Relaxed structures: C5H5NO

Hydrostatic pressure was applied to C5H5NO. The atoms and the lattice relaxed at each pressure.

C5H5NO (P41212), relaxed in HSE06+D3 (VASP):
{"group": "P4_12_12", "cell": {"a": 5.688, "c": 13.798}, "sites": [["C", "4a", 0.1753, 0.8247, 0.75], ["C", "8b", 0.0434, 0.8277, 0.0569], ["C", "8b", 0.1255, 0.3456, 0.5573], ["H", "4a", 0.0407, 0.9593, 0.75], ["H", "8b", 0.0033, 0.5968, 0.8533], ["H", "8b", 0.1781, 0.8016, 0.3979], ["N", "4a", 0.0204, 0.0204, 0], ["O", "4a", 0.1811, 0.1811, 0]]}

C5H5NO (P41212), relaxed in rVV10 (our DFT code):
{"group": "P4_12_12", "cell": {"a": 5.616, "c": 13.765}, "sites": [["C", "4a", 0.1644, 0.8356, 0.75], ["C", "8b", 0.0419, 0.8181, 0.0572], ["C", "8b", 0.131, 0.3581, 0.5574], ["H", "4a", 0.0272, 0.9728, 0.75], ["H", "8b", 0.0131, 0.3987, 0.3532], ["H", "8b", 0.1881, 0.7996, 0.3974], ["N", "4a", 0.0171, 0.0171, 0], ["O", "4a", 0.1823, 0.1823, 0]]}

C5H5NO (P41212), relaxed in r2SCAN+D3(BJ) (our DFT code):
{"group": "P4_12_12", "cell": {"a": 5.587, "c": 13.809}, "sites": [["C", "4a", 0.1667, 0.8333, 0.75], ["C", "8b", 0.0425, 0.8217, 0.0572], ["C", "8b", 0.1302, 0.3543, 0.5576], ["H", "4a", 0.0297, 0.9703, 0.75], ["H", "8b", 0.0077, 0.3983, 0.3538], ["H", "8b", 0.1832, 0.7995, 0.3978], ["N", "4a", 0.0189, 0.0189, 0], ["O", "4a", 0.1822, 0.1822, 0]]}

C5H5NO (P41212), at 2 GPa, relaxed in HSE06+D3 (VASP):
{"group": "P4_12_12", "cell": {"a": 5.466, "c": 13.311}, "sites": [["C", "4a", 0.1503, 0.8497, 0.75], ["C", "8b", 0.0374, 0.8041, 0.0559], ["C", "8b", 0.1242, 0.638, 0.8062], ["H", "4a", 0.0104, 0.9896, 0.75], ["H", "8b", 0.0361, 0.3958, 0.3512], ["H", "8b", 0.201, 0.7952, 0.1011], ["N", "4a", 0.0085, 0.0085, 0], ["O", "4a", 0.1758, 0.1758, 0]]}

C5H5NO (P41212), at 2 GPa, relaxed in rVV10 (our DFT code):
{"group": "P4_12_12", "cell": {"a": 5.441, "c": 13.311}, "sites": [["C", "4a", 0.144, 0.856, 0.75], ["C", "8b", 0.0377, 0.7979, 0.0559], ["C", "8b", 0.1163, 0.6406, 0.8061], ["H", "4a", 0.0024, 0.9976, 0.75], ["H", "8b", 0.0468, 0.3942, 0.3507], ["H", "8b", 0.2037, 0.7886, 0.1011], ["N", "4a", 0.0071, 0.0071, 0], ["O", "4a", 0.1777, 0.1777, 0]]}

C5H5NO (P41212), at 2 GPa, relaxed in r2SCAN+D3(BJ) (our DFT code):
{"group": "P4_12_12", "cell": {"a": 5.417, "c": 13.249}, "sites": [["C", "4a", 0.1449, 0.8551, 0.75], ["C", "8b", 0.0376, 0.799, 0.0557], ["C", "8b", 0.1177, 0.6402, 0.8061], ["H", "4a", 0.0037, 0.9963, 0.75], ["H", "8b", 0.0447, 0.3942, 0.351], ["H", "8b", 0.2038, 0.7905, 0.1005], ["N", "4a", 0.0072, 0.0072, 0], ["O", "4a", 0.1759, 0.1759, 0]]}

C5H5NO (P41212), at 4 GPa, relaxed in HSE06+D3 (VASP):
{"group": "P4_12_12", "cell": {"a": 5.334, "c": 13.073}, "sites": [["C", "4a", 0.1402, 0.8598, 0.75], ["C", "8b", 0.0375, 0.7967, 0.0561], ["C", "8b", 0.1128, 0.6423, 0.8066], ["H", "4a", 0.0031, 0.9969, 0.25], ["H", "8b", 0.0513, 0.3928, 0.3523], ["H", "8b", 0.2048, 0.7871, 0.1022], ["N", "4a", 0.0066, 0.0066, 0], ["O", "4a", 0.1781, 0.1781, 0]]}

C5H5NO (P41212), at 4 GPa, relaxed in rVV10 (our DFT code):
{"group": "P4_12_12", "cell": {"a": 5.336, "c": 13.062}, "sites": [["C", "4a", 0.1349, 0.8651, 0.75], ["C", "8b", 0.0374, 0.7902, 0.0557], ["C", "8b", 0.1055, 0.6442, 0.806], ["H", "4a", 0.0093, 0.9907, 0.25], ["H", "8b", 0.0613, 0.3923, 0.3508], ["H", "8b", 0.207, 0.7801, 0.1014], ["N", "4a", 0.0044, 0.0044, 0], ["O", "4a", 0.1784, 0.1784, 0]]}

C5H5NO (P41212), at 4 GPa, relaxed in r2SCAN+D3(BJ) (our DFT code):
{"group": "P4_12_12", "cell": {"a": 5.308, "c": 12.995}, "sites": [["C", "4a", 0.1356, 0.8644, 0.75], ["C", "8b", 0.0375, 0.7911, 0.0556], ["C", "8b", 0.1065, 0.644, 0.8062], ["H", "4a", 0.0085, 0.9915, 0.25], ["H", "8b", 0.0596, 0.3922, 0.3513], ["H", "8b", 0.2075, 0.7817, 0.1008], ["N", "4a", 0.0046, 0.0046, 0], ["O", "4a", 0.1767, 0.1767, 0]]}

C5H5NO (P41212), at 6 GPa, relaxed in HSE06+D3 (VASP):
{"group": "P4_12_12", "cell": {"a": 5.258, "c": 12.809}, "sites": [["C", "4a", 0.132, 0.868, 0.75], ["C", "8b", 0.0364, 0.7887, 0.0558], ["C", "8b", 0.1025, 0.6459, 0.8064], ["H", "4a", 0.0133, 0.9867, 0.25], ["H", "8b", 0.0648, 0.3914, 0.352], ["H", "8b", 0.2069, 0.778, 0.1021], ["N", "4a", 0.0029, 0.0029, 0], ["O", "4a", 0.1769, 0.1769, 0]]}

C5H5NO (P41212), at 6 GPa, relaxed in rVV10 (our DFT code):
{"group": "P4_12_12", "cell": {"a": 5.269, "c": 12.836}, "sites": [["C", "4a", 0.1284, 0.8716, 0.75], ["C", "8b", 0.037, 0.7839, 0.0555], ["C", "8b", 0.0974, 0.6469, 0.806], ["H", "4a", 0.0176, 0.9824, 0.25], ["H", "8b", 0.0719, 0.3911, 0.3509], ["H", "8b", 0.2093, 0.773, 0.1015], ["N", "4a", 0.0018, 0.0018, 0], ["O", "4a", 0.1779, 0.1779, 0]]}

C5H5NO (P41212), at 6 GPa, relaxed in r2SCAN+D3(BJ) (our DFT code):
{"group": "P4_12_12", "cell": {"a": 5.241, "c": 12.749}, "sites": [["C", "4a", 0.1287, 0.8713, 0.75], ["C", "8b", 0.0368, 0.7843, 0.0554], ["C", "8b", 0.0978, 0.6469, 0.8061], ["H", "4a", 0.0171, 0.9829, 0.25], ["H", "8b", 0.0711, 0.391, 0.3511], ["H", "8b", 0.2096, 0.774, 0.1008], ["N", "4a", 0.0016, 0.0016, 0], ["O", "4a", 0.1759, 0.1759, 0]]}
